Relaxed structures from a DFT study of interstitial Cu in BaTiO3 (P4mm)

They can include metastable forms and reference structures, such as a clean host or a free molecule. Learned potentials proposed many of the starting structures, and made any amorphous part.

A periodic cell (Ba12CuO36Ti12, charge +1), relaxed in HSE06:
61
Lattice="-3.972 -7.944 -4.1134 3.972 -7.944 4.1134 -7.944 3.972 4.1134" pbc="T T T"
Ti -5.997 -5.96 -2.194
Cu -3.913 -7.892 -2.126
O -3.904 -9.979 -2.003
O -5.961 -7.938 -1.988
O -7.883 -5.951 -2.021
O -3.914 -5.871 -1.986
Ba -7.952 -3.979 -0.058
Ba -3.962 -4.005 -0.027
O -1.946 -13.915 0.133
O -5.901 -9.906 0.13
O -9.913 -5.953 0.112
O -5.918 -2.004 0.129
O -1.946 -1.977 0.117
O -1.964 -9.937 0.177
O -5.929 -5.962 0.175
O -1.954 -5.951 0.165
Ba -3.953 -7.939 0.403
Ti -5.981 -9.95 1.915
Ti -9.951 -5.991 1.9
Ti -9.922 -1.979 1.912
Ti -5.984 -2.011 1.924
Ti -2.028 -2.016 1.917
Ti -1.982 -9.991 1.966
O -7.893 -9.92 2.042
Ti -6.043 -5.947 1.971
Ti -1.983 -5.949 1.969
O -5.905 -11.902 2.06
O -1.957 -11.918 2.12
O 0.056 -9.961 2.102
O -3.914 -9.928 2.14
O -9.883 -7.93 2.082
O -5.921 -7.941 2.143
O -1.924 -7.926 2.138
O -7.904 -5.964 2.103
O -3.886 -5.939 2.147
O 0.077 -5.924 2.089
O -9.809 -3.968 2.117
O -5.939 -3.956 2.119
O -1.934 -3.94 2.113
O -7.9 -1.957 2.079
O -3.913 -1.994 2.093
O -9.881 0.008 2.078
O -5.895 0.017 2.071
Ba -7.953 -7.98 4.043
Ba 0.026 -7.959 4.039
Ba -3.969 -3.978 4.021
Ba -7.948 0.012 4.033
Ba -3.952 -7.949 4.095
Ba -7.971 -3.966 4.078
Ba 0.017 -3.956 4.068
Ba -3.95 -0.004 4.056
O -5.956 -9.949 4.241
O -5.969 -5.974 4.201
O -1.907 -5.954 4.204
O -5.95 -1.955 4.19
Ti -6.023 -6.005 5.989
Ti -1.973 -6.015 5.99
Ti -6.013 -1.968 5.978
O -3.901 -5.982 6.127
O -5.956 -3.967 6.131
Ba -3.987 -4.003 7.735

A periodic cell (Ba12CuO36Ti12, charge +3), relaxed in DD-RSH-CAM:
61
Lattice="-3.972 -7.944 -4.1134 3.972 -7.944 4.1134 -7.944 3.972 4.1134" pbc="T T T"
Ti -6.026 -5.885 -2.228
O -2.014 -11.865 -2.045
O -3.942 -9.738 -2.003
O -5.745 -7.94 -1.991
Cu -3.946 -7.943 -2.005
O -2.152 -7.942 -1.984
O -3.946 -6.147 -1.972
O -7.867 -6.008 -2.028
O -2.021 -4.023 -2.041
Ba -7.932 -3.977 -0.069
Ba -3.958 -11.848 -0.017
Ba -7.871 -7.947 -0.044
Ba -0.041 -7.93 -0.031
Ba -3.953 -4.033 -0.019
O -1.961 -13.889 0.121
O -9.899 -5.961 0.098
O -1.961 -1.998 0.12
O -5.907 -9.898 0.182
O -1.969 -9.927 0.239
O -5.939 -5.949 0.235
O -1.964 -5.948 0.24
O -5.918 -2.018 0.16
Ba -3.939 -7.91 0.558
Ti -9.833 -6.038 1.867
Ti -2.045 -2.066 1.897
Ti -5.943 -1.979 1.928
Ti -9.845 -1.91 1.878
Ti -1.94 -9.956 1.997
Ti -5.958 -9.92 1.952
Ti -5.942 -5.878 2.003
Ti -1.884 -5.945 2.011
O -1.914 -11.967 2.128
O -5.919 -11.939 2.069
O 0.036 -9.958 2.129
O -7.991 -5.904 2.113
O 0.037 -5.925 2.113
O -5.948 -3.944 2.149
O -1.903 -3.908 2.128
O -7.971 -2.015 2.077
O -3.906 -1.954 2.096
O -5.935 -0.014 2.076
O -3.926 -9.949 2.172
O -5.963 -7.956 2.169
O -1.925 -7.928 2.188
O -3.97 -5.914 2.193
Ba -7.948 -7.956 4.025
Ba -3.957 -3.963 4.044
Ba -7.935 0.015 4.023
Ba -3.947 -7.925 4.108
Ba 0.033 -7.949 4.055
O -5.966 -9.953 4.232
O -6.008 -5.968 4.232
O -1.92 -5.949 4.226
O -5.97 -1.949 4.218
Ti -6.031 -5.96 5.997
Ti -1.982 -5.994 6.001
Ti -5.98 -1.974 5.984
O -3.939 -5.998 6.135
O -5.981 -3.974 6.134
O -3.981 -1.971 6.163
Ba -3.983 -3.997 7.725

A periodic cell (Ba12CuO36Ti12, charge +2, net moment 1 μB), relaxed in DD-RSH-CAM:
61
Lattice="-3.972 -7.944 -4.1134 3.972 -7.944 4.1134 -7.944 3.972 4.1134" pbc="T T T"
Ti -6.005 -5.907 -2.217
O -1.986 -11.887 -2.037
O -3.938 -9.851 -2.013
O -5.857 -7.938 -1.999
Cu -3.946 -7.944 -2.027
O -2.036 -7.94 -1.992
O -7.886 -5.98 -2.024
O -3.943 -6.034 -1.981
O -1.994 -3.998 -2.033
Ba -7.88 -7.945 -0.056
Ba -7.938 -3.974 -0.053
Ba -3.951 -11.853 -0.036
Ba -0.042 -7.93 -0.039
Ba -3.954 -4.028 -0.027
O -1.963 -13.89 0.128
O -9.897 -5.962 0.108
O -1.964 -1.995 0.124
O -5.907 -9.899 0.176
O -1.97 -9.928 0.232
O -5.942 -5.955 0.228
O -1.966 -5.948 0.23
O -5.921 -2.013 0.159
Ba -3.935 -7.909 0.53
Ti -5.959 -9.923 1.945
Ti -9.859 -6.016 1.879
Ti -5.95 -1.981 1.933
Ti -2.027 -2.042 1.905
Ti -9.87 -1.934 1.891
Ti -1.943 -9.967 1.997
Ti -5.97 -5.892 1.999
Ti -1.905 -5.933 2.006
O -5.919 -11.932 2.071
O -1.941 -11.946 2.134
O 0.036 -9.957 2.128
O -7.942 -9.919 2.053
O -7.967 -5.934 2.119
O 0.039 -5.926 2.111
O -5.954 -3.954 2.146
O -1.932 -3.927 2.131
O -7.948 -1.99 2.084
O -3.922 -1.975 2.101
O -5.925 -0.004 2.078
O -3.934 -9.941 2.168
O -5.955 -7.957 2.164
O -1.931 -7.929 2.183
O -3.959 -5.926 2.186
Ba -7.95 -7.964 4.043
Ba -3.96 -3.964 4.037
Ba -7.94 0.023 4.034
Ba 0.038 -7.952 4.06
Ba -3.949 -7.931 4.117
O -5.962 -9.947 4.239
O -5.998 -5.969 4.233
O -1.918 -5.947 4.226
O -5.966 -1.95 4.218
Ti -6.02 -5.978 6.001
Ti -1.961 -5.99 6
Ti -5.985 -1.962 5.986
O -3.936 -5.988 6.14
O -5.976 -3.971 6.141
Ba -3.985 -3.996 7.731

A periodic cell (Ba12CuO36Ti12, charge +1), relaxed in DD-RSH-CAM:
61
Lattice="-3.972 -7.944 -4.1134 3.972 -7.944 4.1134 -7.944 3.972 4.1134" pbc="T T T"
Ti -5.996 -5.958 -2.194
Cu -3.93 -7.937 -2.12
O -3.901 -9.972 -2.011
O -5.98 -7.939 -1.995
O -7.888 -5.942 -2.029
O -3.91 -5.903 -1.985
Ba -7.952 -3.975 -0.06
Ba -3.962 -4.012 -0.034
O -1.947 -13.911 0.145
O -5.899 -9.9 0.141
O -9.906 -5.954 0.119
O -5.92 -2.003 0.133
O -1.949 -1.983 0.128
O -1.964 -9.935 0.193
O -5.93 -5.964 0.187
O -1.951 -5.951 0.181
Ba -3.946 -7.922 0.418
Ti -5.973 -9.945 1.915
Ti -9.933 -5.987 1.894
Ti -9.915 -1.978 1.905
Ti -5.973 -2.009 1.921
Ti -2.026 -2.011 1.916
Ti -1.976 -9.989 1.97
O -7.897 -9.92 2.039
Ti -6.038 -5.943 1.973
Ti -1.972 -5.939 1.975
O -5.914 -11.901 2.055
O -1.955 -11.923 2.117
O 0.057 -9.959 2.099
O -3.914 -9.926 2.136
O -9.883 -7.931 2.072
O -5.923 -7.94 2.139
O -1.927 -7.923 2.143
O -7.908 -5.972 2.102
O -3.888 -5.94 2.15
O 0.075 -5.926 2.087
O -9.811 -3.969 2.112
O -5.947 -3.958 2.118
O -1.939 -3.937 2.114
O -7.902 -1.952 2.077
O -3.919 -2.008 2.091
O -9.888 0.006 2.072
O -5.903 0.016 2.062
Ba -7.955 -7.984 4.043
Ba 0.04 -7.962 4.044
Ba -3.969 -3.979 4.019
Ba -7.951 0.021 4.033
Ba -3.943 -0.004 4.04
Ba -3.957 -7.95 4.09
Ba -7.974 -3.967 4.07
Ba 0.02 -3.944 4.058
O -5.957 -9.948 4.244
O -5.973 -5.976 4.207
O -1.908 -5.955 4.209
O -5.956 -1.953 4.195
Ti -6.022 -6.003 5.986
Ti -1.964 -6.01 5.988
Ti -6.01 -1.963 5.974
O -3.901 -5.982 6.128
O -5.954 -3.966 6.13
Ba -3.985 -3.996 7.742
